Pd5IrAg2 (P2/m)

Pd5IrAg2 was built from Pt3Ag (R-3m) by replacing 83.3% of the Pt by Pd in an ordered pattern, then replacing Pt by Ir.

How was it computed?
r2SCAN: meta-GGA DFT, gave the structure
HSE06: hybrid DFT, relaxed for itself
PBEsol: plane-wave DFT, relaxed for itself

Computing times, on virtual CPUs of a shared AMD EPYC server
Method | k-points | One run
r2SCAN | 14×8×4 | 1.9 min on 1 CPU
PBEsol | 14×8×4 | 81 s on 1 CPU
r2SCAN (second run) | 14×8×4 | 66 s on 1 CPU
HSE06 | 11×7×3 | 54 s on 6 CPUs
One run is the wall time to compute the 8-atom cell from scratch, at fixed geometry with those k-points, plus any analysis of its bands, orbitals and charges, which differs between methods.

HSE06 tends to make a metal's bands too wide and its moments too large, so a GGA is often nearer to measurement. The density of states is a broadened average over interpolated bands, and can be 20% or more from the value at the Fermi level itself.

What does the calculation predict?
Property | Method and value
Formation energy (eV/atom) | r2SCAN gives 0.046, HSE06 gives 0.039, PBEsol gives 0.048
Volume per atom (Å³) | r2SCAN gives 15.28, HSE06 gives 15.29, PBEsol gives 14.90
Bulk modulus (GPa) | PBEsol gives 196
Density of states at E_F (states/eV per atom) | r2SCAN gives 1.16, HSE06 gives 0.70, PBEsol gives 1.24
Shear modulus (GPa) | PBEsol gives 68
Debye temperature from elasticity (K) | PBEsol gives 310

It has no band gap in r2SCAN, and the states at the Fermi level are mainly Pd d and Ir d. It has none in HSE06 either.

What is known of its stability?
At 0 K, r2SCAN finds no imaginary vibration at the zone centre. In r2SCAN it is unstable against its elements.

Where are the atoms?
data_Pd5IrAg2
_symmetry_space_group_name_H-M 'P2/m'
_symmetry_Int_Tables_number 10
_cell_length_a 4.812
_cell_length_b 2.781
_cell_length_c 9.272
_cell_angle_alpha 90
_cell_angle_beta 99.94
_cell_angle_gamma 90
loop_
_atom_site_label
_atom_site_fract_x
_atom_site_fract_y
_atom_site_fract_z
Ag1 0 0.5 0.5
Ag2 0.5 0 0.5
Pd1 0 0 0
Ir1 0.5 0.5 0
Pd2 0.7438 0 0.2412
Pd3 0.2478 0.5 0.2446